Relaxed structures: Sc2Ir5P2

One point defect at a time was put into Sc2Ir5P2: Ir vacancy (14-fold site); Ir vacancy (12-fold site); Ir interstitial. The perfect cell has 36 atoms. Its lattice was held, and the atoms relaxed.

A neutral Ir vacancy (14-fold site) in Sc2Ir5P2 (P4/mmm), 36-atom cell, relaxed in r2SCAN:
{"group": "I4/mmm", "cell": {"a": 8.012, "c": 16.862}, "sites": [["Ir", "2b", 0, 0, 0.5], ["Ir", "4c", 0, 0.5, 0], ["Ir", "16n", 0, 0.2498, 0.3813], ["Ir", "16n", 0, 0.2507, 0.1206], ["P", "4e", 0, 0, 0.1824], ["P", "4e", 0, 0, 0.315], ["P", "8g", 0, 0.5, 0.1836], ["Sc", "8f", 0.25, 0.25, 0.25], ["Sc", "8h", 0.2482, 0.2482, 0]]}

A neutral Ir vacancy (14-fold site) in Sc2Ir5P2 (P4/mmm), 36-atom cell, relaxed in PBEsol:
{"group": "I4/mmm", "cell": {"a": 7.968, "c": 16.805}, "sites": [["Ir", "2b", 0, 0, 0.5], ["Ir", "4c", 0, 0.5, 0], ["Ir", "16n", 0, 0.2497, 0.3821], ["Ir", "16n", 0, 0.2508, 0.1199], ["P", "4e", 0, 0, 0.1827], ["P", "4e", 0, 0, 0.3148], ["P", "8g", 0, 0.5, 0.1839], ["Sc", "8f", 0.25, 0.25, 0.25], ["Sc", "8h", 0.2478, 0.2478, 0]]}

A neutral Ir vacancy (12-fold site) in Sc2Ir5P2 (P4/mmm), 36-atom cell, relaxed in r2SCAN:
{"group": "Imm2", "cell": {"a": 8.012, "b": 8.012, "c": 16.862}, "sites": [["Ir", "2a", 0, 0, 0.1335], ["Ir", "2a", 0, 0, 0.6313], ["Ir", "2a", 0, 0, 0.87], ["Ir", "2b", 0, 0.5, 0.131], ["Ir", "2b", 0, 0.5, 0.3708], ["Ir", "2b", 0, 0.5, 0.6342], ["Ir", "2b", 0, 0.5, 0.8692], ["Ir", "4d", 0, 0.2536, 0.7509], ["Ir", "4d", 0, 0.2538, 0.2516], ["Ir", "8e", 0.2484, 0.2451, 0.8682], ["Ir", "8e", 0.2485, 0.2496, 0.6312], ["P", "4d", 0, 0.2304, 0.426], ["P", "4d", 0, 0.2481, 0.0669], ["P", "4d", 0, 0.25, 0.5633], ["P", "4d", 0, 0.251, 0.9364], ["Sc", "4c", 0.2384, 0.5, 0.4991], ["Sc", "4c", 0.2439, 0, 0.2528], ["Sc", "4c", 0.2483, 0, 0.7499], ["Sc", "4c", 0.2484, 0, 0.5004]]}

A neutral Ir vacancy (12-fold site) in Sc2Ir5P2 (P4/mmm), 36-atom cell, relaxed in PBEsol:
{"group": "Imm2", "cell": {"a": 7.968, "b": 7.968, "c": 16.805}, "sites": [["Ir", "2a", 0, 0, 0.1343], ["Ir", "2a", 0, 0, 0.632], ["Ir", "2a", 0, 0, 0.8694], ["Ir", "2b", 0, 0.5, 0.1318], ["Ir", "2b", 0, 0.5, 0.3704], ["Ir", "2b", 0, 0.5, 0.6348], ["Ir", "2b", 0, 0.5, 0.8685], ["Ir", "4d", 0, 0.2535, 0.7508], ["Ir", "4d", 0, 0.254, 0.2516], ["Ir", "8e", 0.2482, 0.2449, 0.8675], ["Ir", "8e", 0.2483, 0.2497, 0.632], ["P", "4d", 0, 0.2266, 0.4255], ["P", "4d", 0, 0.2483, 0.0668], ["P", "4d", 0, 0.2502, 0.5625], ["P", "4d", 0, 0.2512, 0.9367], ["Sc", "4c", 0.2382, 0.5, 0.4992], ["Sc", "4c", 0.244, 0, 0.2529], ["Sc", "4c", 0.2473, 0, 0.5004], ["Sc", "4c", 0.2484, 0, 0.7499]]}

A neutral Ir interstitial in Sc2Ir5P2 (P4/mmm), 36-atom cell, relaxed in r2SCAN:
{"group": "Immm", "cell": {"a": 8.012, "b": 8.012, "c": 16.862}, "sites": [["Ir", "2b", 0, 0.5, 0.5], ["Ir", "4i", 0, 0, 0.1349], ["Ir", "4i", 0, 0, 0.3667], ["Ir", "4j", 0, 0.5, 0.1316], ["Ir", "4j", 0, 0.5, 0.3502], ["Ir", "8m", 0.2459, 0, 0.2523], ["Ir", "16o", 0.249, 0.25, 0.1328], ["P", "8m", 0.246, 0.5, 0.0664], ["P", "8m", 0.2492, 0, 0.0703], ["Sc", "4g", 0, 0.2386, 0], ["Sc", "4h", 0, 0.1958, 0.5], ["Sc", "8l", 0, 0.2479, 0.2484]]}

A neutral Ir interstitial in Sc2Ir5P2 (P4/mmm), 36-atom cell, relaxed in PBEsol:
{"group": "Immm", "cell": {"a": 7.968, "b": 7.968, "c": 16.805}, "sites": [["Ir", "2b", 0, 0.5, 0.5], ["Ir", "4i", 0, 0, 0.1357], ["Ir", "4i", 0, 0, 0.3657], ["Ir", "4j", 0, 0.5, 0.1322], ["Ir", "4j", 0, 0.5, 0.3503], ["Ir", "8m", 0.2463, 0, 0.2522], ["Ir", "16o", 0.2494, 0.2499, 0.1332], ["P", "8m", 0.2463, 0.5, 0.0662], ["P", "8m", 0.2478, 0, 0.0697], ["Sc", "4g", 0, 0.2393, 0], ["Sc", "4h", 0, 0.1947, 0.5], ["Sc", "8l", 0, 0.2482, 0.2484]]}
